Orthorhombic HfTi7N4 from first principles

The starting structure is that of Ti2N (P4_2/mnm), with 1/8 of the Ti replaced by Hf in one ordered arrangement.

Quantum ESPRESSO relaxed the cell in PBEsol, with GBRV 1.5 ultrasoft PBEsol pseudopotentials, cutoffs of 45 Ry for the orbitals and 360 Ry for the density, and Gaussian smearing of 0.1 eV. A copy was also relaxed with the machine-learned potential PET-OMAD-S.

Computing times, on virtual CPUs of a shared server
Method | k-points | One run
PBEsol (Quantum ESPRESSO) | 7×7×7 | 4.9 min on 8 CPUs
PET-OMAD-S | n/a | under 1 s on 1 CPU
One run is the wall time to compute the 12-atom cell from scratch, at fixed geometry with those k-points, plus any analysis of its bands, orbitals and charges, which differs between methods.

The density of states is a broadened average over interpolated bands, and can be 20% or more from the value at the Fermi level itself. The k-mesh alone can make changes of about 3% in the density of states, so its trend here is hardly resolved.

The crystal is orthorhombic (Imm2). Its primitive cell in extended XYZ format, in Å:
12
Lattice="3.4705 3.5431 -3.0336 -3.4705 3.5431 3.0336 3.4705 -3.5431 3.0336" pbc="T T T"
N 3.47 0.044 1.553
N 0 0.013 0
N 0 3.587 1.48
N 3.47 3.468 0
Ti 2.07 3.539 -1.531
Ti 0 2.111 0
Ti 1.401 -0.004 1.502
Ti 0 4.995 0
Ti 2.07 3.539 1.531
Ti 1.401 -0.004 4.565
Ti 3.47 1.437 0
Hf 0 2.078 3.034

Method | Formation energy (eV/atom) | Volume per atom (Å³) | Density of states within 0.4 eV of E_F (states/eV per atom)
PBEsol | −1.462 | 12.43 | 0.50
PET-OMAD-S | −1.462 | 12.43 | n/a

It has no band gap in PBEsol, and the states at the Fermi level are mainly Ti d.

At 0 K, PET-OMAD-S finds it unstable, with imaginary vibration at the zone centre (down to 179i cm⁻¹).